Relaxed structures: Hf3PtAl3Ge2

Films of Hf3PtAl3Ge2 with (10-10) faces were cut to different thicknesses. Each has the bulk's composition, and bare surfaces. Indices refer to the conventional cell of the ordered crystal (P-62m). The in-plane lattice was held at the bulk's, and all atoms relaxed.

Hf3PtAl3Ge2 (P-62m), relaxed in PBEsol:
{"group": "P-62m", "cell": {"a": 6.767, "c": 3.846}, "sites": [["Al", "3g", 0, 0.754, 0.5], ["Ge", "2d", "1/3", "2/3", 0.5], ["Hf", "3f", 0, 0.4056, 0], ["Pt", "1a", 0, 0, 0]]}

The (10-10) surface of Hf3PtAl3Ge2 (P-62m), 5.9 Å film, relaxed in r2SCAN:
9
Lattice="6.7956 0 0 0 3.8651 0 0 0 17.7561" pbc="T T F"
Hf 1.951 0 6.676
Ge 0.05 1.933 6.904
Al 4.19 1.933 7.271
Pt 3.461 0 8.878
Hf 6.196 0 8.878
Al 1.745 1.933 8.878
Al 4.19 1.933 10.485
Ge 0.05 1.933 10.852
Hf 1.951 0 11.08

The (10-10) surface of Hf3PtAl3Ge2 (P-62m), 5.9 Å film, relaxed in PBEsol:
9
Lattice="6.7667 0 0 0 3.8464 0 0 0 17.7561" pbc="T T F"
Hf 1.939 0 6.695
Ge 0.044 1.923 6.905
Al 4.186 1.923 7.276
Pt 3.444 0 8.878
Hf 6.175 0 8.878
Al 1.725 1.923 8.878
Al 4.186 1.923 10.481
Ge 0.044 1.923 10.851
Hf 1.939 0 11.061

The (10-10) surface of Hf3PtAl3Ge2 (P-62m), 11.7 Å film, relaxed in r2SCAN:
18
Lattice="6.7956 0 0 0 3.8651 0 0 0 23.6157" pbc="T T F"
Hf 2.007 0 6.737
Ge 0.105 1.933 6.914
Al 4.216 1.933 7.249
Hf 6.211 0 8.801
Pt 3.477 0 8.915
Al 1.771 1.933 9.003
Al 4.167 1.933 10.342
Ge 6.711 1.933 10.795
Hf 1.916 0 11.336
Hf 5.314 0 12.28
Ge 3.313 1.933 12.821
Al 0.769 1.933 13.273
Al 5.169 1.933 14.613
Pt 0.079 0 14.701
Hf 2.813 0 14.815
Al 0.819 1.933 16.366
Ge 3.503 1.933 16.702
Hf 5.405 0 16.879

The (10-10) surface of Hf3PtAl3Ge2 (P-62m), 11.7 Å film, relaxed in PBEsol:
18
Lattice="6.7667 0 0 0 3.8464 0 0 0 23.6157" pbc="T T F"
Hf 1.993 0 6.754
Ge 0.097 1.923 6.923
Al 4.203 1.923 7.256
Hf 6.183 0 8.813
Pt 3.449 0 8.929
Al 1.749 1.923 8.998
Al 4.168 1.923 10.345
Ge 6.694 1.923 10.806
Hf 1.916 0 11.335
Hf 5.299 0 12.281
Ge 3.311 1.923 12.81
Al 0.784 1.923 13.271
Al 5.132 1.923 14.617
Pt 0.065 0 14.687
Hf 2.799 0 14.803
Al 0.82 1.923 16.36
Ge 3.48 1.923 16.693
Hf 5.376 0 16.862

The (10-10) surface of Hf3PtAl3Ge2 (P-62m), 17.6 Å film, relaxed in r2SCAN:
27
Lattice="6.7956 0 0 0 3.8651 0 0 0 29.4753" pbc="T T F"
Hf 2.026 0 6.719
Ge 0.123 1.933 6.903
Al 4.245 1.933 7.237
Hf 6.237 0 8.797
Pt 3.509 0 8.889
Al 1.794 1.933 8.976
Al 4.197 1.933 10.335
Ge 6.739 1.933 10.807
Hf 1.939 0 11.269
Hf 5.373 0 12.356
Ge 3.339 1.933 12.789
Al 0.784 1.933 13.3
Hf 2.702 0 14.738
Pt 6.741 0 14.738
Al 5.084 1.933 14.738
Al 0.784 1.933 16.175
Ge 3.339 1.933 16.686
Hf 5.373 0 17.119
Hf 1.939 0 18.207
Ge 6.739 1.933 18.668
Al 4.197 1.933 19.14
Al 1.794 1.933 20.499
Pt 3.509 0 20.586
Hf 6.237 0 20.678
Al 4.245 1.933 22.238
Ge 0.123 1.933 22.572
Hf 2.026 0 22.757

The (10-10) surface of Hf3PtAl3Ge2 (P-62m), 17.6 Å film, relaxed in PBEsol:
27
Lattice="6.7667 0 0 0 3.8464 0 0 0 29.4753" pbc="T T F"
Hf 2.008 0 6.754
Ge 0.111 1.923 6.927
Al 4.227 1.923 7.259
Hf 6.205 0 8.82
Pt 3.477 0 8.92
Al 1.77 1.923 8.991
Al 4.196 1.923 10.352
Ge 6.722 1.923 10.826
Hf 1.941 0 11.302
Hf 5.352 0 12.348
Ge 3.334 1.923 12.797
Al 0.791 1.923 13.304
Hf 2.7 0 14.738
Pt 6.711 0 14.738
Al 5.058 1.923 14.738
Al 0.791 1.923 16.171
Ge 3.334 1.923 16.679
Hf 5.352 0 17.127
Hf 1.941 0 18.173
Ge 6.722 1.923 18.649
Al 4.196 1.923 19.123
Al 1.77 1.923 20.485
Pt 3.477 0 20.555
Hf 6.205 0 20.655
Al 4.227 1.923 22.217
Ge 0.111 1.923 22.549
Hf 2.008 0 22.722
